Relaxed structures: Hf3TiO8

In Hf3TiO8 at 3 GPa, every Ti atom was replaced by Si, Ge, Zr or Sn. Each began in the structure of Hf3TiO8, and the atoms and the lattice relaxed at 3 GPa within its symmetry.

Hf3TiO8 (P2/m), at 3 GPa, relaxed in PBE (VASP):
{"group": "P2/m", "cell": {"a": 4.771, "b": 3.165, "c": 9.549, "beta": 90.31}, "sites": [["Hf", "1e", 0.5, 0.5, 0], ["Hf", "2m", 0.0015, 0, 0.2576], ["O", "2m", 0.3027, 0, 0.0996], ["O", "2m", 0.314, 0, 0.5921], ["O", "2n", 0.1937, 0.5, 0.8431], ["O", "2n", 0.206, 0.5, 0.3562], ["Ti", "1h", 0.5, 0.5, 0.5]]}

Hf3TiO8 (P2/m), at 3 GPa, relaxed in LAK (VASP):
{"group": "P2/m", "cell": {"a": 4.761, "b": 3.168, "c": 9.526, "beta": 90.34}, "sites": [["Hf", "1e", 0.5, 0.5, 0], ["Hf", "2m", 0.0017, 0, 0.2572], ["O", "2m", 0.303, 0, 0.0995], ["O", "2m", 0.3137, 0, 0.5923], ["O", "2n", 0.1935, 0.5, 0.8432], ["O", "2n", 0.2053, 0.5, 0.3557], ["Ti", "1h", 0.5, 0.5, 0.5]]}

Hf3TiO8 (P2/m), at 3 GPa, relaxed in WC (SIESTA):
{"group": "P2/m", "cell": {"a": 4.726, "b": 3.148, "c": 9.457, "beta": 90.3}, "sites": [["Hf", "1e", 0.5, 0.5, 0], ["Hf", "2m", 0.0013, 0, 0.2579], ["O", "2m", 0.3022, 0, 0.0996], ["O", "2m", 0.3147, 0, 0.5919], ["O", "2n", 0.194, 0.5, 0.8428], ["O", "2n", 0.2062, 0.5, 0.3564], ["Ti", "1h", 0.5, 0.5, 0.5]]}

Hf3SiO8 (P2/m), at 3 GPa, relaxed in PBE (VASP):
{"group": "P2/m", "cell": {"a": 4.659, "b": 3.122, "c": 9.388, "beta": 91.44}, "sites": [["Hf", "1e", 0.5, 0.5, 0], ["Hf", "2m", 0.0067, 0, 0.2683], ["O", "2m", 0.2994, 0, 0.1007], ["O", "2m", 0.3188, 0, 0.5858], ["O", "2n", 0.1887, 0.5, 0.8349], ["O", "2n", 0.2341, 0.5, 0.3682], ["Si", "1h", 0.5, 0.5, 0.5]]}

Hf3SiO8 (P2/m), at 3 GPa, relaxed in LAK (VASP):
{"group": "P2/m", "cell": {"a": 4.635, "b": 3.121, "c": 9.353, "beta": 91.56}, "sites": [["Hf", "1e", 0.5, 0.5, 0], ["Hf", "2m", 0.0073, 0, 0.2688], ["O", "2m", 0.3002, 0, 0.1011], ["O", "2m", 0.3183, 0, 0.5853], ["O", "2n", 0.1877, 0.5, 0.8346], ["O", "2n", 0.2365, 0.5, 0.3689], ["Si", "1h", 0.5, 0.5, 0.5]]}

Hf3SiO8 (P2/m), at 3 GPa, relaxed in WC (SIESTA):
{"group": "P2/m", "cell": {"a": 4.618, "b": 3.106, "c": 9.312, "beta": 91.42}, "sites": [["Hf", "1e", 0.5, 0.5, 0], ["Hf", "2m", 0.0069, 0, 0.2682], ["O", "2m", 0.2969, 0, 0.0997], ["O", "2m", 0.3178, 0, 0.5855], ["O", "2n", 0.1912, 0.5, 0.8341], ["O", "2n", 0.2342, 0.5, 0.3667], ["Si", "1h", 0.5, 0.5, 0.5]]}

Hf3GeO8 (P2/m), at 3 GPa, relaxed in PBE (VASP):
{"group": "P2/m", "cell": {"a": 4.733, "b": 3.157, "c": 9.482, "beta": 90.89}, "sites": [["Ge", "1h", 0.5, 0.5, 0.5], ["Hf", "1e", 0.5, 0.5, 0], ["Hf", "2m", 0.0036, 0, 0.261], ["O", "2m", 0.3014, 0, 0.0992], ["O", "2m", 0.3161, 0, 0.5913], ["O", "2n", 0.191, 0.5, 0.8396], ["O", "2n", 0.2147, 0.5, 0.3608]]}

Hf3GeO8 (P2/m), at 3 GPa, relaxed in LAK (VASP):
{"group": "P2/m", "cell": {"a": 4.715, "b": 3.154, "c": 9.452, "beta": 90.86}, "sites": [["Ge", "1h", 0.5, 0.5, 0.5], ["Hf", "1e", 0.5, 0.5, 0], ["Hf", "2m", 0.0035, 0, 0.2613], ["O", "2m", 0.3014, 0, 0.0994], ["O", "2m", 0.3168, 0, 0.5906], ["O", "2n", 0.1912, 0.5, 0.8394], ["O", "2n", 0.2148, 0.5, 0.361]]}

Hf3GeO8 (P2/m), at 3 GPa, relaxed in WC (SIESTA):
{"group": "P2/m", "cell": {"a": 4.697, "b": 3.146, "c": 9.405, "beta": 90.87}, "sites": [["Ge", "1h", 0.5, 0.5, 0.5], ["Hf", "1e", 0.5, 0.5, 0], ["Hf", "2m", 0.0036, 0, 0.2603], ["O", "2m", 0.3002, 0, 0.0984], ["O", "2m", 0.316, 0, 0.592], ["O", "2n", 0.1922, 0.5, 0.8395], ["O", "2n", 0.2126, 0.5, 0.3596]]}

Hf3ZrO8 (P2/m), at 3 GPa, relaxed in PBE (VASP):
{"group": "P2/m", "cell": {"a": 4.842, "b": 3.226, "c": 9.688, "beta": 90.06}, "sites": [["Hf", "1e", 0.5, 0.5, 0], ["Hf", "2m", 0, 0, 0.2486], ["O", "2m", 0.3032, 0, 0.4017], ["O", "2m", 0.3054, 0, 0.9029], ["O", "2n", 0.1933, 0.5, 0.6544], ["O", "2n", 0.1953, 0.5, 0.1517], ["Zr", "1h", 0.5, 0.5, 0.5]]}

Hf3ZrO8 (P2/m), at 3 GPa, relaxed in LAK (VASP):
{"group": "P2/m", "cell": {"a": 4.834, "b": 3.23, "c": 9.667, "beta": 90.07}, "sites": [["Hf", "1e", 0.5, 0.5, 0], ["Hf", "2m", 0, 0, 0.7518], ["O", "2m", 0.3025, 0, 0.4012], ["O", "2m", 0.3058, 0, 0.903], ["O", "2n", 0.1926, 0.5, 0.6549], ["O", "2n", 0.1949, 0.5, 0.1513], ["Zr", "1h", 0.5, 0.5, 0.5]]}

Hf3ZrO8 (P2/m), at 3 GPa, relaxed in WC (SIESTA):
{"group": "P2/m", "cell": {"a": 4.796, "b": 3.211, "c": 9.595, "beta": 90.06}, "sites": [["Hf", "1e", 0.5, 0.5, 0], ["Hf", "2m", 0.0001, 0, 0.2487], ["O", "2m", 0.3032, 0, 0.4018], ["O", "2m", 0.3056, 0, 0.903], ["O", "2n", 0.1933, 0.5, 0.6544], ["O", "2n", 0.1951, 0.5, 0.1518], ["Zr", "1h", 0.5, 0.5, 0.5]]}

Hf3SnO8 (P2/m), at 3 GPa, relaxed in PBE (VASP):
{"group": "P2/m", "cell": {"a": 4.83, "b": 3.215, "c": 9.659, "beta": 90.25}, "sites": [["Hf", "1e", 0.5, 0.5, 0], ["Hf", "2m", 0.0009, 0, 0.25], ["O", "2m", 0.3042, 0, 0.0965], ["O", "2m", 0.3054, 0, 0.5986], ["O", "2n", 0.1943, 0.5, 0.8465], ["O", "2n", 0.1948, 0.5, 0.3479], ["Sn", "1h", 0.5, 0.5, 0.5]]}

Hf3SnO8 (P2/m), at 3 GPa, relaxed in LAK (VASP):
{"group": "P2/m", "cell": {"a": 4.807, "b": 3.211, "c": 9.612, "beta": 90.24}, "sites": [["Hf", "1e", 0.5, 0.5, 0], ["Hf", "2m", 0.0006, 0, 0.2511], ["O", "2m", 0.3041, 0, 0.097], ["O", "2m", 0.307, 0, 0.5976], ["O", "2n", 0.1943, 0.5, 0.8459], ["O", "2n", 0.196, 0.5, 0.3492], ["Sn", "1h", 0.5, 0.5, 0.5]]}

Hf3SnO8 (P2/m), at 3 GPa, relaxed in WC (SIESTA):
{"group": "P2/m", "cell": {"a": 4.792, "b": 3.209, "c": 9.58, "beta": 90.29}, "sites": [["Hf", "1e", 0.5, 0.5, 0], ["Hf", "2m", 0.0012, 0, 0.2489], ["O", "2m", 0.3044, 0, 0.0959], ["O", "2m", 0.3048, 0, 0.5998], ["O", "2n", 0.1929, 0.5, 0.3467], ["O", "2n", 0.1941, 0.5, 0.8469], ["Sn", "1h", 0.5, 0.5, 0.5]]}
